BaLaCa2Pt (P4/mmm)

This crystal was derived from BaSrCa2Pt (P4/mmm) by replacing Sr by La.

Our DFT code relaxed the cell in PBEsol, with our DFT code's soft PAW datasets, plane waves to 420 eV, Gaussian smearing of 0.1 eV. A copy was also relaxed with the machine-learned potential PET-OMat-S.

Computing times, on virtual CPUs of a shared AMD EPYC server
Method | k-points | One run
PBEsol (our DFT code) | 6×6×6 | 30 s on 1 CPU
r2SCAN (our DFT code) | 6×6×6 | 54 s on 1 CPU
HSE06 (our DFT code) | 5×5×5 | 55 s on 2 CPUs
PET-OMat-S | n/a | under 1 s on 1 CPU
One run is the wall time to compute the 5-atom cell from scratch, at fixed geometry with those k-points, plus any analysis of its bands, orbitals and charges, which differs between methods.

The plasma energy is the unscreened one, from the bands' slopes on the Fermi surface, which was sampled on a fine grid of its own, and not on the k-mesh. It is not the plasmon's energy, which is shifted by transitions between bands. Among metals that have been measured, Drude fits to optical data mostly come within 10% of such values for simple and noble metals. They are up to about 40% lower for transition metals and their compounds, and lower still for strongly correlated ones. The mean over directions is a root mean square. Spin-orbit coupling can matter with Pt: in tests on metals with 5d elements, it lowered the plasma energy by 5% typically and 17% at most. The product ρλ of resistivity and mean free path follows from the Fermi surface alone, which was sampled on a fine grid of its own, and not on the k-mesh. It assumes one mean free path λ for all electrons, and gives neither ρ nor λ by itself. The smaller it is, the less resistivity a thin film's or wire's surfaces add. As a guide to real films it is rough: among metals that have been measured, fits to resistivity against thickness match it for some, and are larger for most, at times tenfold. The mean over directions is a harmonic one. Spin-orbit coupling can matter with Pt: in tests on W and Pt, it raised ρλ by 10 to 25%.

Property | PBEsol | PET-OMat-S
Formation energy (eV/atom) | −0.426 | −0.466
Volume per atom (Å³) | 37.33 | 39.20
Drude plasma energy (mean over directions), in eV | 2.60 | n/a
Resistivity times mean free path, ρλ (mean over directions), in 10⁻¹⁶ Ω m² | 26.8 | n/a

It has no band gap in PBEsol. It has none in HSE06 either.

At 0 K, PBEsol finds an imaginary vibration in a supercell of 40 atoms, which may only come from too few k-points, though PBEsol in the program VASP finds no imaginary vibration at the zone centre.

The crystal is tetragonal (P4/mmm). Its primitive cell in POSCAR format:
BaLaCa2Pt
1.0
5.7882 0 0
0 5.7882 0
0 0 5.5708
Ca La Ba Pt
2 1 1 1
Direct
0 0.5 0.5
0.5 0 0.5
0.5 0.5 0
0 0 0
0.5 0.5 0.5